Relaxed structures: TaRh5Ga4

One point defect at a time was put into TaRh5Ga4: Ta-on-Ga antisite (site 1 of 2); Rh vacancy (14-fold site). The perfect cell has 40 atoms. Its lattice was held, and the atoms relaxed.

A neutral Ta-on-Ga antisite (site 1 of 2) in TaRh5Ga4 (P4/mmm), 40-atom cell, relaxed in r2SCAN:
{"group": "I4mm", "cell": {"a": 5.881, "c": 32.177}, "sites": [["Ga", "2a", 0, 0, 0.2025], ["Ga", "2a", 0, 0, 0.2985], ["Ga", "2a", 0, 0, 0.3939], ["Ga", "2a", 0, 0, 0.6057], ["Ga", "2a", 0, 0, 0.7051], ["Ga", "2a", 0, 0, 0.7985], ["Ga", "2a", 0, 0, 0.8937], ["Ga", "4b", 0, 0.5, 0.1059], ["Ga", "4b", 0, 0.5, 0.2033], ["Ga", "4b", 0, 0.5, 0.2983], ["Ga", "4b", 0, 0.5, 0.3938], ["Rh", "8c", 0.247, 0.247, 0.6561], ["Rh", "8c", 0.2473, 0.2473, 0.5582], ["Rh", "8c", 0.2493, 0.2493, 0.2507], ["Rh", "8c", 0.2495, 0.2495, 0.9402], ["Rh", "8c", 0.25, 0.25, 0.3448], ["Ta", "2a", 0, 0, 0.106], ["Ta", "2a", 0, 0, 0.4972], ["Ta", "2a", 0, 0, 0.9988], ["Ta", "4b", 0, 0.5, 0.4987]]}

A neutral Rh vacancy (14-fold site) in TaRh5Ga4 (P4/mmm), 40-atom cell, relaxed in r2SCAN:
{"group": "I4mm", "cell": {"a": 5.881, "c": 32.177}, "sites": [["Ga", "8c", 0.243, 0.243, 0.4506], ["Ga", "8c", 0.2445, 0.2445, 0.3567], ["Ga", "8c", 0.2494, 0.2494, 0.0473], ["Ga", "8c", 0.25, 0.25, 0.6445], ["Rh", "2a", 0, 0, 0.0947], ["Rh", "2a", 0, 0, 0.1913], ["Rh", "2a", 0, 0, 0.3071], ["Rh", "2a", 0, 0, 0.5007], ["Rh", "2a", 0, 0, 0.5954], ["Rh", "2a", 0, 0, 0.6919], ["Rh", "2a", 0, 0, 0.8099], ["Rh", "2a", 0, 0, 0.9057], ["Rh", "2a", 0, 0, 0.9996], ["Rh", "4b", 0, 0.5, 0.0941], ["Rh", "4b", 0, 0.5, 0.1914], ["Rh", "4b", 0, 0.5, 0.3103], ["Rh", "4b", 0, 0.5, 0.4052], ["Rh", "4b", 0, 0.5, 0.4987], ["Ta", "8c", 0.249, 0.249, 0.7506]]}
